Relaxed structures: CdO

In CdO, one Cd atom in 16 was replaced by Ga, Ag or In. All runs used one cell of 32 atoms, in which the atoms and the lattice relaxed.

Ga substituting for Cd in CdO (F-43m), 1 in 16, relaxed in PBE (VASP):
{"group": "I-43m", "cell": {"a": 10.236}, "sites": [["Cd", "6b", 0, 0, 0.5], ["Cd", "24g", 0.0002, 0.2475, 0.7525], ["Ga", "2a", 0, 0, 0], ["O", "8c", 0.1077, 0.1077, 0.8923], ["O", "24g", 0.1248, 0.3732, 0.6268]]}

Ag substituting for Cd in CdO (F-43m), 1 in 16, spin-polarized, relaxed in PBE (VASP):
{"group": "I-43m", "cell": {"a": 10.304}, "sites": [["Ag", "2a", 0, 0, 0], ["Cd", "6b", 0, 0, 0.5], ["Cd", "24g", 0.0008, 0.2495, 0.2495], ["O", "8c", 0.1265, 0.1265, 0.8735], ["O", "24g", 0.1245, 0.3747, 0.6253]]}

In substituting for Cd in CdO (F-43m), 1 in 16, relaxed in PBE (VASP):
{"group": "I-43m", "cell": {"a": 10.307}, "sites": [["Cd", "6b", 0, 0, 0.5], ["Cd", "24g", 0.0003, 0.2508, 0.2508], ["In", "2a", 0, 0, 0], ["O", "8c", 0.1183, 0.1183, 0.8817], ["O", "24g", 0.1253, 0.1253, 0.3745]]}
